Relaxed structures: LuGa3

In LuGa3, every Ga atom was replaced by Mg, Al or In. Each began in the structure of LuGa3, and the atoms and the lattice relaxed within its symmetry.

LuMg3 (Pm-3m), relaxed in PBE (VASP):
{"group": "Pm-3m", "cell": {"a": 4.614}, "sites": [["Lu", "1a", 0, 0, 0], ["Mg", "3c", 0, 0.5, 0.5]]}

LuAl3 (Pm-3m), relaxed in PBE (VASP) (doubtful):
{"group": "Pm-3m", "cell": {"a": 4.205}, "sites": [["Al", "3c", 0, 0.5, 0.5], ["Lu", "1a", 0, 0, 0]]}
